Relaxed structures: TaNbP2

Films of TaNbP2 with (010) faces were cut to different thicknesses. Each has the bulk's composition, and bare surfaces. Indices refer to the conventional cell of the ordered crystal (Pc). On the tetragonal axes of the simpler crystal in which Nb and Ta aren't told apart, (010) is of the type {110}. The in-plane lattice was held at the bulk's, and all atoms relaxed.

The (010) surface of TaNbP2 (Pc), 4.7 Å film, relaxed in r2SCAN:
8
Lattice="6.1832 0.0184 0 -1.8055 4.3496 0 0 0 16.5161" pbc="T T F"
P 1.245 1.944 6.35
Nb 2.968 0.062 6.952
P 3.598 3.872 7.27
Ta -0.802 2.133 7.796
Ta 2.29 2.142 8.72
P 0.507 3.862 9.246
Nb 6.06 0.071 9.564
P 4.337 1.953 10.166

The (010) surface of TaNbP2 (Pc), 4.7 Å film, relaxed in PBEsol:
8
Lattice="6.1146 0.0026 0 -1.7964 4.3281 0 0 0 16.5161" pbc="T T F"
P 1.267 1.949 6.36
Nb 2.915 0.076 6.986
P 3.532 3.815 7.24
Ta -0.802 2.105 7.756
Ta 2.256 2.106 8.76
P 0.474 3.814 9.277
Nb 5.973 0.077 9.53
P 4.324 1.951 10.156

The (010) surface of TaNbP2 (Pc), 9.4 Å film, relaxed in r2SCAN:
16
Lattice="6.1832 0.0184 0 -1.8055 4.3496 0 0 0 21.2035" pbc="T T F"
P 1.234 1.858 6.407
Nb 3.037 0.027 6.678
P 3.576 4.006 7.508
Ta -0.852 2.163 7.77
Ta 2.206 2.181 8.791
P 0.439 3.965 8.887
P 4.386 1.83 10.038
Nb 4.372 4.36 9.965
P 1.294 1.821 11.165
Nb 1.28 4.351 11.238
P 3.531 3.974 12.317
Ta -0.886 2.172 12.413
Ta 2.239 2.172 13.433
P 0.485 3.997 13.695
Nb 6.129 0.036 14.526
P 4.325 1.867 14.796

The (010) surface of TaNbP2 (Pc), 9.4 Å film, relaxed in PBEsol:
16
Lattice="6.1146 0.0026 0 -1.7964 4.3281 0 0 0 21.2035" pbc="T T F"
P 1.22 1.824 6.442
Nb 3.01 0.022 6.69
P 3.534 3.98 7.508
Ta -0.863 2.149 7.781
Ta 2.175 2.161 8.804
P 0.426 3.945 8.898
P 4.332 1.81 10.048
Nb 4.308 4.33 9.964
P 1.275 1.809 11.156
Nb 1.25 4.329 11.239
P 3.484 3.947 12.306
Ta -0.882 2.16 12.4
Ta 2.194 2.15 13.422
P 0.477 3.979 13.696
Nb 6.067 0.024 14.514
P 4.277 1.825 14.762

The (010) surface of TaNbP2 (Pc), 14.1 Å film, relaxed in r2SCAN:
24
Lattice="6.1832 0.0184 0 -1.8055 4.3496 0 0 0 25.891" pbc="T T F"
P 1.236 1.865 6.394
Nb 3.035 0.034 6.664
P 3.572 4.007 7.506
Ta -0.856 2.168 7.751
Ta 2.2 2.184 8.786
P 0.428 3.968 8.867
P 4.389 1.83 10.02
Nb 4.365 4.359 9.968
Nb 3.105 0.011 11.193
P 1.31 1.821 11.175
P 3.519 3.992 12.346
Ta -0.894 2.161 12.368
Ta 2.198 2.17 13.523
P 0.427 3.983 13.545
Nb 0.013 0.002 14.698
P 4.401 1.83 14.716
P 1.297 1.821 15.871
Nb 1.273 4.35 15.923
P 3.519 3.977 17.024
Ta -0.891 2.175 17.105
Ta 2.235 2.177 18.14
P 0.48 3.998 18.385
Nb 6.127 0.043 19.227
P 4.328 1.875 19.497

The (010) surface of TaNbP2 (Pc), 14.1 Å film, relaxed in PBEsol:
24
Lattice="6.1146 0.0026 0 -1.7964 4.3281 0 0 0 25.891" pbc="T T F"
P 1.225 1.826 6.443
Nb 3.008 0.021 6.685
P 3.527 3.984 7.526
Ta -0.868 2.158 7.77
Ta 2.169 2.164 8.812
P 0.414 3.948 8.886
P 4.338 1.811 10.037
Nb 4.303 4.328 9.981
Nb 3.066 0.004 11.203
P 1.292 1.808 11.18
P 3.472 3.963 12.346
Ta -0.892 2.152 12.372
Ta 2.166 2.154 13.519
P 0.415 3.962 13.545
Nb 0.008 0.003 14.688
P 4.35 1.809 14.711
P 1.281 1.81 15.854
Nb 1.246 4.326 15.91
P 3.471 3.949 17.005
Ta -0.888 2.163 17.079
Ta 2.189 2.159 18.121
P 0.469 3.982 18.365
Nb 6.065 0.023 19.206
P 4.282 1.827 19.448

The (010) surface of TaNbP2 (Pc), 18.7 Å film, relaxed in r2SCAN:
32
Lattice="6.1832 0.0184 0 -1.8055 4.3496 0 0 0 30.5784" pbc="T T F"
P 1.235 1.863 6.386
Nb 3.033 0.034 6.653
P 3.569 4.01 7.494
Ta -0.859 2.172 7.738
Ta 2.198 2.186 8.775
P 0.424 3.97 8.856
P 4.387 1.833 10.007
Nb 4.361 4.363 9.959
Nb 3.105 0.013 11.182
P 1.309 1.822 11.165
P 3.517 3.994 12.341
Ta -0.896 2.164 12.353
Ta 2.197 2.172 13.516
P 0.419 3.985 13.528
Nb 0.011 0 14.7
P 4.408 1.831 14.702
Nb 3.103 0.009 15.878
P 1.316 1.822 15.877
Ta -0.895 2.163 17.062
P 3.51 3.995 17.05
Ta 2.195 2.174 18.225
P 0.426 3.985 18.238
Nb 0.013 0.004 19.396
P 4.401 1.831 19.413
P 1.296 1.824 20.572
Nb 1.27 4.354 20.619
P 3.516 3.979 21.723
Ta -0.894 2.177 21.803
Ta 2.233 2.181 22.84
P 0.478 4.001 23.084
Nb 6.125 0.043 23.925
P 4.326 1.872 24.192

The (010) surface of TaNbP2 (Pc), 18.7 Å film, relaxed in PBEsol:
32
Lattice="6.1146 0.0026 0 -1.7964 4.3281 0 0 0 30.5784" pbc="T T F"
P 1.223 1.821 6.449
Nb 3.006 0.02 6.686
P 3.524 3.987 7.527
Ta -0.871 2.161 7.77
Ta 2.166 2.165 8.815
P 0.411 3.949 8.887
Nb 6.097 0.003 9.985
P 4.337 1.813 10.036
Nb 3.066 0.006 11.204
P 1.293 1.808 11.182
Ta -0.894 2.155 12.368
P 3.471 3.965 12.353
Ta 2.164 2.155 13.525
P 0.406 3.964 13.539
Nb 0.008 0.001 14.702
P 4.357 1.811 14.707
Nb 3.065 0.002 15.876
P 1.3 1.81 15.872
P 3.463 3.965 17.04
Ta -0.894 2.154 17.053
Ta 2.163 2.157 18.21
P 0.414 3.964 18.225
Nb 0.008 0.004 19.374
P 4.35 1.809 19.396
P 1.279 1.812 20.542
Nb 3.039 0.001 20.593
P 3.468 3.95 21.691
Ta -0.891 2.164 21.764
Ta 2.186 2.162 22.808
P 0.466 3.986 23.051
Nb 6.063 0.021 23.892
P 4.28 1.823 24.13
